Relaxed structures: As2OS2

In As2OS2, every As atom was replaced by P, Sc or Y. Each began in the structure of As2OS2, and the atoms and the lattice relaxed within its symmetry.

As2OS2 (Cmc21), relaxed in r2SCAN+D3(BJ) (our DFT code):
{"group": "Cmc2_1", "cell": {"a": 3.418, "b": 15.204, "c": 7.776}, "sites": [["As", "4a", 0, 0.0291, 0.052], ["As", "4a", 0, 0.3219, 0.8752], ["O", "4a", 0, 0.0756, 0.2492], ["S", "4a", 0, 0.2623, 0.4942], ["S", "4a", 0, 0.422, 0.1148]]}

As2OS2 (Cmc21), relaxed in optPBE-vdW (VASP):
{"group": "Cmc2_1", "cell": {"a": 3.498, "b": 15.322, "c": 7.822}, "sites": [["As", "4a", 0, 0.0298, 0.0513], ["As", "4a", 0, 0.3219, 0.8716], ["O", "4a", 0, 0.0782, 0.2522], ["S", "4a", 0, 0.2638, 0.4922], ["S", "4a", 0, 0.4228, 0.1182]]}

P2OS2 (Cmc21), unstable to distortion according to a learned potential, relaxed in rVV10 (our DFT code):
{"group": "Cmc2_1", "cell": {"a": 3.276, "b": 15.896, "c": 7.783}, "sites": [["O", "4a", 0, 0.0715, 0.2124], ["P", "4a", 0, 0.0196, 0.0489], ["P", "4a", 0, 0.3214, 0.9015], ["S", "4a", 0, 0.2578, 0.5036], ["S", "4a", 0, 0.4156, 0.119]]}

P2OS2 (Cmc21), unstable to distortion according to a learned potential, relaxed in optPBE-vdW (VASP):
{"group": "Cmc2_1", "cell": {"a": 3.266, "b": 16.153, "c": 8.008}, "sites": [["O", "4a", 0, 0.0688, 0.2041], ["P", "4a", 0, 0.017, 0.0478], ["P", "4a", 0, 0.3218, 0.9086], ["S", "4a", 0, 0.256, 0.5071], ["S", "4a", 0, 0.414, 0.1178]]}

P2OS2 (Cmc21), unstable to distortion according to a learned potential, relaxed in HSE06+D3(BJ) (our DFT code):
{"group": "Cmc2_1", "cell": {"a": 3.172, "b": 15.575, "c": 7.753}, "sites": [["O", "4a", 0, 0.068, 0.2128], ["P", "4a", 0, 0.0179, 0.0493], ["P", "4a", 0, 0.321, 0.9025], ["S", "4a", 0, 0.2574, 0.5058], ["S", "4a", 0, 0.4145, 0.1149]]}

Sc2OS2 (Cmc21), relaxed in rVV10 (our DFT code):
{"group": "Cmc2_1", "cell": {"a": 3.55, "b": 13.962, "c": 6.741}, "sites": [["O", "4a", 0, 0.0938, 0.2969], ["S", "4a", 0, 0.2942, 0.4934], ["S", "4a", 0, 0.4436, 0.1604], ["Sc", "4a", 0, 0.0485, 0.9756], ["Sc", "4a", 0, 0.3339, 0.8591]]}

Sc2OS2 (Cmc21), relaxed in optPBE-vdW (VASP):
{"group": "Cmc2_1", "cell": {"a": 3.549, "b": 13.948, "c": 6.741}, "sites": [["O", "4a", 0, 0.0937, 0.2971], ["S", "4a", 0, 0.2944, 0.4935], ["S", "4a", 0, 0.444, 0.1602], ["Sc", "4a", 0, 0.0486, 0.9755], ["Sc", "4a", 0, 0.334, 0.8591]]}

Sc2OS2 (Cmc21), relaxed in HSE06+D3(BJ) (our DFT code):
{"group": "Cmc2_1", "cell": {"a": 3.482, "b": 13.639, "c": 6.6}, "sites": [["O", "4a", 0, 0.0934, 0.2971], ["S", "4a", 0, 0.2945, 0.4925], ["S", "4a", 0, 0.4437, 0.1619], ["Sc", "4a", 0, 0.0491, 0.9741], ["Sc", "4a", 0, 0.3341, 0.8598]]}

Y2OS2 (Cmc21), relaxed in rVV10 (our DFT code):
{"group": "Cmc2_1", "cell": {"a": 3.816, "b": 14.747, "c": 7.07}, "sites": [["O", "4a", 0, 0.0935, 0.2985], ["S", "4a", 0, 0.2967, 0.489], ["S", "4a", 0, 0.4486, 0.1622], ["Y", "4a", 0, 0.0503, 0.971], ["Y", "4a", 0, 0.3334, 0.8646]]}

Y2OS2 (Cmc21), relaxed in optPBE-vdW (VASP):
{"group": "Cmc2_1", "cell": {"a": 3.812, "b": 14.726, "c": 7.062}, "sites": [["O", "4a", 0, 0.0935, 0.2988], ["S", "4a", 0, 0.2968, 0.4891], ["S", "4a", 0, 0.4492, 0.1621], ["Y", "4a", 0, 0.0505, 0.971], ["Y", "4a", 0, 0.334, 0.8643]]}

Y2OS2 (Cmc21), relaxed in HSE06+D3(BJ) (our DFT code):
{"group": "Cmc2_1", "cell": {"a": 3.754, "b": 14.413, "c": 6.925}, "sites": [["O", "4a", 0, 0.0933, 0.299], ["S", "4a", 0, 0.2967, 0.4878], ["S", "4a", 0, 0.4493, 0.1638], ["Y", "4a", 0, 0.0509, 0.9702], ["Y", "4a", 0, 0.3342, 0.8646]]}

P2OS2 (Cmc21), held on the lattice of As2OS2, relaxed in r2SCAN+D3(BJ) (our DFT code):
{"group": "Cmc2_1", "cell": {"a": 3.418, "b": 15.207, "c": 7.776}, "sites": [["O", "4a", 0, 0.071, 0.2803], ["P", "4a", 0, 0.0237, 0.4486], ["P", "4a", 0, 0.3215, 0.5993], ["S", "4a", 0, 0.2565, 0.9969], ["S", "4a", 0, 0.4179, 0.3894]]}

P2OS2 (Cmc21), held on the lattice of As2OS2, relaxed in rVV10 (our DFT code):
{"group": "Cmc2_1", "cell": {"a": 3.519, "b": 14.981, "c": 7.743}, "sites": [["O", "4a", 0, 0.0746, 0.7247], ["P", "4a", 0, 0.0265, 0.5522], ["P", "4a", 0, 0.3197, 0.3964], ["S", "4a", 0, 0.2606, 0.9995], ["S", "4a", 0, 0.4181, 0.6126]]}

P2OS2 (Cmc21), held on the lattice of As2OS2, relaxed in optPBE-vdW (VASP):
{"group": "Cmc2_1", "cell": {"a": 3.498, "b": 15.321, "c": 7.822}, "sites": [["O", "4a", 0, 0.0727, 0.2821], ["P", "4a", 0, 0.0237, 0.4493], ["P", "4a", 0, 0.3212, 0.5992], ["S", "4a", 0, 0.2573, 0.9974], ["S", "4a", 0, 0.4172, 0.3866]]}

P2OS2 (Cmc21), held on the lattice of As2OS2, relaxed in HSE06+D3(BJ) (our DFT code):
{"group": "Cmc2_1", "cell": {"a": 3.393, "b": 14.666, "c": 7.652}, "sites": [["O", "4a", 0, 0.07, 0.7296], ["P", "4a", 0, 0.0245, 0.5551], ["P", "4a", 0, 0.3198, 0.3934], ["S", "4a", 0, 0.2603, 0.9978], ["S", "4a", 0, 0.4167, 0.6097]]}
